Computed properties of Sr3Al3Si2TaO14 (P321)

This crystal was modelled from Sr3Ga3Si2TaO14 (P321) by replacing Ga by Al.

The geometry is from PBEsol (our DFT code, 420 eV cutoff) under symmetry constraints. Single-point runs followed with the hybrid HSE06 (our DFT code). Values from the machine-learned potential SevenNet-l3i5+D3(BJ) follow a separate relaxation.

Computing times, on virtual CPUs of a shared Intel Xeon (Granite Rapids) server
Method | k-points | One run
PBEsol (our DFT code) | 3×3×4 | 45 s on 1 CPU
HSE06 (our DFT code) | 2×2×2 | 2.5 min on 1 CPU
SevenNet-l3i5+D3(BJ) | n/a | 1.1 s on 1 CPU
One run is the wall time to compute the 23-atom cell from scratch, at fixed geometry with those k-points, plus any analysis of its bands, orbitals and charges, which differs between methods.

{"space_group": "P321 (No. 150)", "abc_angstrom": [8.199, 8.199, 5.004], "angles": [90, 90, 120], "sites": [["O", "6g", 0.0991, 0.2234, 0.2367], ["O", "6g", 0.47, 0.306, 0.337], ["O", "2d", 0.3333, 0.6667, 0.2099], ["Si", "2d", 0.6667, 0.3333, 0.4694], ["Al", "3f", 0, 0.7444, 0.5], ["Sr", "3e", 0, 0.4266, 0], ["Ta", "1a", 0, 0, 0]]}

Sr has 8 O at 2.49 to 2.89 Å; Ta has 6 O at 1.98 Å; Al has 4 O at 1.76 to 1.79 Å.

Property | PBEsol | HSE06 | SevenNet-l3i5+D3(BJ)
Band gap (eV) | 4.66 | 6.43 | n/a
Formation energy (eV/atom) | −3.109 | n/a | −3.125
Volume per atom (Å³) | 12.67 | n/a | 12.87
Bulk modulus (GPa) | 103 | n/a | 104
Harmonic-mean electron mass (m_e) | 0.930 | n/a | n/a
Shear modulus (GPa) | 52 | n/a | 52
Debye temperature from elasticity (K) | 480 | n/a | 479
Highest TO phonon at Γ (cm⁻¹) | 976 | n/a | 968

In PBEsol the gap is nearly direct; the valence edge is mainly O p; the conduction edge is mainly Ta d. Local-orbital PBE in the program SIESTA disagrees on the harmonic-mean electron mass, giving 1.323 m_e.

At 0 K, PBEsol finds no imaginary vibration at the zone centre.